Crystal record: InSnSb (P3m1)

The starting structure is a calculated one from the Alexandria database (agm002088931).

We optimised the atoms and lattice with plane-wave r2SCAN in our DFT code, keeping the symmetry. We then ran the hybrid HISS+SOC (our DFT code) on the result. For comparison we relaxed it with PBEsol (our DFT code) and the machine-learned potential SevenNet-l3i5.

Computing times, on virtual CPUs of a shared Intel Xeon server
Method | k-points | One run
r2SCAN (our DFT code) | 10×10×7 | 1.7 min on 1 CPU
r2SCAN (VASP) | 10×10×7 | not given
PBEsol (our DFT code) | 10×10×7 | 67 s on 1 CPU
rMS-RPBEl (VASP) | 10×10×7 | not given
r2SCAN+SOC (our DFT code) | 10×10×7 | 2.3 min on 1 CPU
HSE06 (our DFT code) | 10×10×7 | 93 s on 6 CPUs
HISS+SOC (our DFT code) | 10×10×7 | 4.2 min on 16 CPUs
SevenNet-l3i5 | n/a | under 1 s on 1 CPU
One run is the wall time to compute the 3-atom cell from scratch, at fixed geometry with those k-points, plus any analysis of its bands, orbitals and charges, which differs between methods.

The Fermi velocity is from interpolated bands, which at times puts it 10 to 20% too low. HISS+SOC tends to make a metal's bands too wide and its moments too large, so a GGA is often nearer to measurement. HISS is a doubly range-separated hybrid on PBE, with exact exchange only at middle range. The density of states is a broadened average over interpolated bands, and can be 20% or more from the value at the Fermi level itself.

data_InSnSb
_symmetry_space_group_name_H-M 'P3m1'
_symmetry_Int_Tables_number 156
_cell_length_a 4.337
_cell_length_b 4.337
_cell_length_c 5.441
_cell_angle_alpha 90
_cell_angle_beta 90
_cell_angle_gamma 120
loop_
_atom_site_label
_atom_site_fract_x
_atom_site_fract_y
_atom_site_fract_z
In1 0 0 0.0004
Sn1 0.3333 0.6667 0.3648
Sb1 0.6667 0.3333 0.6615

Property | Method and value
Formation energy (eV/atom) | r2SCAN gives −0.011, PBEsol gives −0.014, SevenNet-l3i5 gives −0.009
Volume per atom (Å³) | r2SCAN gives 29.54, PBEsol gives 28.46, SevenNet-l3i5 gives 30.88
Bulk modulus (GPa) | PBEsol gives 42, SevenNet-l3i5 gives 29
Density of states at E_F (states/eV per atom) | r2SCAN gives 0.37, PBEsol gives 0.40, HISS+SOC gives 0.33
Highest phonon at Γ (cm⁻¹) | PBEsol gives 122, SevenNet-l3i5 gives 110
Mean Fermi velocity (10⁵ m/s) | r2SCAN gives 8.8, PBEsol gives 8.7, HISS+SOC gives 9.6

It has no band gap in r2SCAN. It has none in HSE06 or HISS+SOC either.

At 0 K, PBEsol finds no imaginary vibration at the zone centre, though SevenNet-l3i5 finds a vibration that is very soft or unstable.